Relaxed structures: PtNiGeSi

Films of PtNiGeSi with (110) faces were cut to different thicknesses. Each has the bulk's composition, and bare surfaces. Indices refer to the conventional cell of the ordered crystal (P4mm). The in-plane lattice was held at the bulk's, and all atoms relaxed.

PtNiGeSi (P4mm), relaxed in PBEsol (Quantum ESPRESSO):
{"group": "P4mm", "cell": {"a": 3.357, "c": 4.852}, "sites": [["Ge", "1a", 0, 0, 0.151], ["Ni", "1a", 0, 0, 0.668], ["Pt", "1b", 0.5, 0.5, 0.3478], ["Si", "1b", 0.5, 0.5, 0.8332]]}

The (110) surface of PtNiGeSi (P4mm), 4.7 Å film, relaxed in PBEsol (Quantum ESPRESSO):
8
Lattice="4.8514 0 0 0 4.7447 0 0 0 15.3748" pbc="T T F"
Pt 3.228 0 6.373
Ge 4.063 2.372 6.473
Si 0.816 0 6.573
Ni 1.596 2.372 6.691
Ni 1.596 0 8.684
Si 0.816 2.372 8.802
Ge 4.063 0 8.902
Pt 3.228 2.372 9.001

The (110) surface of PtNiGeSi (P4mm), 7.1 Å film, relaxed in PBEsol (Quantum ESPRESSO):
12
Lattice="4.8514 0 0 0 4.7447 0 0 0 17.7496" pbc="T T F"
Ge 4.082 2.372 6.371
Pt 3.201 0 6.461
Si 0.821 0 6.598
Ni 1.586 2.372 6.723
Ni 1.595 0 8.875
Ge 4.089 0 8.875
Si 0.803 2.372 8.875
Pt 3.242 2.372 8.875
Ni 1.586 2.372 11.027
Si 0.821 0 11.152
Pt 3.201 0 11.288
Ge 4.082 2.372 11.379

The (110) surface of PtNiGeSi (P4mm), 9.5 Å film, relaxed in PBEsol (Quantum ESPRESSO):
16
Lattice="4.8514 0 0 0 4.7447 0 0 0 20.1244" pbc="T T F"
Pt 3.226 0 6.402
Ge 4.077 2.372 6.383
Si 0.859 0 6.613
Ni 1.604 2.372 6.705
Ge 4.08 0 8.775
Si 0.793 2.372 8.826
Pt 3.203 2.372 8.948
Ni 1.564 0 8.953
Pt 3.203 0 11.176
Ni 1.564 2.372 11.171
Si 0.793 0 11.298
Ge 4.08 2.372 11.349
Ni 1.604 0 13.419
Si 0.859 2.372 13.511
Ge 4.077 0 13.742
Pt 3.226 2.372 13.722
